Crystal record: CaGaI3 (C2/m)

The starting structure is a calculated one from the Alexandria database (agm005745157).

How was it computed?
VASP relaxed the cell in r2SCAN, with PBE PAW potentials (Ca_sv, Ga_d, I), a 450 eV cutoff, Gaussian smearing of 0.02 eV. That geometry also served for the hybrid HSE06 (VASP). A copy was also relaxed with PBEsol (VASP).

Computing times, on virtual CPUs of a shared AMD EPYC server
Method | k-points | One run
r2SCAN (VASP) | 4×4×3 | not given
r2SCAN (GPAW) | 4×4×3 | 22 min on 8 CPUs
PBEsol (VASP) | 4×4×3 | not given
GLLB-SC (GPAW) | 4×4×3 | 5.2 min on 2 CPUs
TASK (VASP) | 4×4×3 | not given
LAK (VASP) | 4×4×3 | not given
HSEsol (VASP) | 2×2×2 | not given
HSE06 (VASP) | 2×2×2 | not given
One run is the wall time to compute the 10-atom cell from scratch, at fixed geometry with those k-points, plus any analysis of its bands, orbitals and charges, which differs between methods.

Spin-orbit coupling is left out of the properties listed below, though the crystal holds I. The formation energy's elemental references include the I2 molecule.

Where are the atoms?
The crystal is monoclinic (C2/m). Its primitive cell in POSCAR format:
CaGaI3
1.0
3.9613 -6.8924 -0.0044
3.9613 6.8924 -0.0044
-2.5239 0 7.6059
Ca Ga I
2 2 6
Direct
0.8352 0.1648 0
0.1648 0.8352 0
0.662 0.338 0.5
0.338 0.662 0.5
0.227 0.227 0.2331
0.773 0.773 0.7669
0.0695 0.4263 0.7587
0.9305 0.5737 0.2413
0.5737 0.9305 0.2413
0.4263 0.0695 0.7587

Ca has 6 I at 3.12 to 3.17 Å; Ga has 6 I at 3.23 to 3.36 Å.

What is known of its stability?
At 0 K, PBEsol finds no imaginary vibration at the zone centre.

What does the calculation predict?
Property | r2SCAN | HSE06 | PBEsol
Band gap (eV) | 3.34 | 3.73 | 2.77
Formation energy (eV/atom) | −1.355 | n/a | −1.247
Volume per atom (Å³) | 41.52 | n/a | 39.00
Mean static permittivity | n/a | n/a | 10.9
Bulk modulus (GPa) | n/a | n/a | 11
Harmonic-mean hole mass (m_e) | 0.98 | n/a | 0.93

In r2SCAN the gap is nearly direct; the valence edge is mainly I p and Ga s.